Computed properties of Tl8C4Te2SeS (R3m)

This crystal was modelled from In2CTe (R3m; itself made from InAs by substitution) by making a 2 + 2 superlattice of Te and Se (0001) planes, then replacing In by Tl, then replacing 50% of the Se by S in an ordered pattern.

How was it computed?
The geometry is from PBEsol (420 eV cutoff) under symmetry constraints. Values from the machine-learned potential PET-MAD-S 1.6 follow a separate relaxation.

Computing times, on virtual CPUs of a shared Intel Xeon (Granite Rapids) server
Method | k-points | One run
PBEsol | 4×4×4 | 2.3 min on 1 CPU
r2SCAN+D3(BJ)+SOC | 4×4×4 | 7 min on 4 CPUs
HSEsol | 2×2×2 | 13 min on 1 CPU
PET-MAD-S 1.6 | n/a | under 1 s on 1 CPU
One run is the wall time to compute the 16-atom cell from scratch, at fixed geometry with those k-points, plus any analysis of its bands, orbitals and charges, which differs between methods.

The formation energy's elemental references include diamond-cubic C and the S8 molecule.

Where are the atoms?
The crystal is trigonal (R3m). Its primitive cell in extended XYZ format, in Å:
16
Lattice="2.0107 -3.4826 0 -4.0214 0 0 2.0107 -1.1609 -28.5308" pbc="T T T"
C -2.011 -1.161 -28.125
C -2.011 -1.161 -7.018
C 0 -2.322 -14.449
C 2.011 -3.483 -21.433
Tl 0 -2.322 -27.754
Tl 0 -2.322 -6.678
Tl 2.011 -3.483 -14.114
Tl -2.011 -1.161 -21.073
Tl 2.011 -3.483 -23.672
Tl 2.011 -3.483 -1.82
Tl -2.011 -1.161 -9.257
Tl 0 -2.322 -16.698
S 0 -2.322 -24.953
Te 0 -2.322 -3.523
Te 2.011 -3.483 -10.95
Se -2.011 -1.161 -18.128

What does the calculation predict?
Property | Method and value
Formation energy (eV/atom) | PBEsol gives 0.857, PET-MAD-S 1.6 gives 0.726
Volume per atom (Å³) | PBEsol gives 24.97, PET-MAD-S 1.6 gives 25.45

It has no band gap in PBEsol.

What is known of its stability?
At 0 K, PET-MAD-S 1.6 finds a vibration that is very soft or unstable. In PBEsol it is unstable against its elements.